Relaxed structures: WMoSe4

One point defect at a time was put into strained WMoSe4: Mo vacancy; W-on-Mo antisite. The perfect cell has 24 atoms. Its lattice was held, and the atoms relaxed.

A neutral W-on-Mo antisite in WMoSe4 (P-6m2), under +0.75% of biaxial strain in the (0001) plane, 24-atom cell, relaxed in PBE+D3(BJ) (VASP):
{"group": "P-6m2", "cell": {"a": 6.602, "c": 12.725}, "sites": [["Mo", "3k", 0.0009, 0.5004, 0.5], ["Se", "2g", 0, 0, 0.1319], ["Se", "2h", "1/3", "2/3", 0.3687], ["Se", "6n", 0, 0.5, 0.1319], ["Se", "6n", 0.3336, 0.1668, 0.3688], ["W", "1b", 0, 0, 0.5], ["W", "1c", "1/3", "2/3", 0], ["W", "3j", 0.3334, 0.1667, 0]]}
